Crystal record: Sc4SiTe3 (I4/mmm)

The starting structure is a calculated one from the Alexandria database (agm002317729).

Method
r2SCAN: meta-GGA DFT (our DFT code), gave the structure
HSE06: hybrid DFT (our DFT code), at the r2SCAN geometry
PBEsol: plane-wave DFT (our DFT code), relaxed for itself
MACE-MPA-0: machine-learned potential, relaxed for itself

Computing times, on virtual CPUs of a shared AMD EPYC server
Method | k-points | One run
r2SCAN (our DFT code) | 10×10×10 | 93 s on 1 CPU
r2SCAN (VASP) | 10×10×10 | not given
PBEsol (our DFT code) | 10×10×10 | 76 s on 1 CPU
HSE06 (our DFT code) | 10×10×10 | 68 s on 16 CPUs
MACE-MPA-0 | n/a | under 1 s on 1 CPU
One run is the wall time to compute the 8-atom cell from scratch, at fixed geometry with those k-points, plus any analysis of its bands, orbitals and charges, which differs between methods.

HSE06 tends to make a metal's bands too wide and its moments too large, so a GGA is often nearer to measurement. The density of states is a broadened average over interpolated bands, and can be 20% or more from the value at the Fermi level itself.

Structure
data_Sc4SiTe3
_symmetry_space_group_name_H-M 'I4/mmm'
_symmetry_Int_Tables_number 139
_cell_length_a 5.766
_cell_length_b 5.766
_cell_length_c 11.748
_cell_angle_alpha 90
_cell_angle_beta 90
_cell_angle_gamma 90
loop_
_atom_site_label
_atom_site_fract_x
_atom_site_fract_y
_atom_site_fract_z
Si1 0 0 0
Sc1 0 0.5 0
Sc2 0 0 0.2226
Te1 0 0 0.5
Te2 0 0.5 0.25

Properties
Property | r2SCAN | HSE06 | PBEsol | MACE-MPA-0
Formation energy (eV/atom) | −1.207 | n/a | −1.087 | −1.053
Volume per atom (Å³) | 24.41 | n/a | 23.37 | 24.48
Bulk modulus (GPa) | n/a | n/a | 72 | 63
Density of states at E_F (states/eV per atom) | 0.47 | 0.39 | 0.46 | n/a
Shear modulus (GPa) | n/a | n/a | 40 | 39
Debye temperature from elasticity (K) | n/a | n/a | 321 | 318
Highest phonon at Γ (cm⁻¹) | n/a | n/a | 352 | 344

It has no band gap in r2SCAN, and the states at the Fermi level are mainly Sc d. It has none in HSE06 either.

Stability
At 0 K, PBEsol finds no imaginary vibration at the zone centre.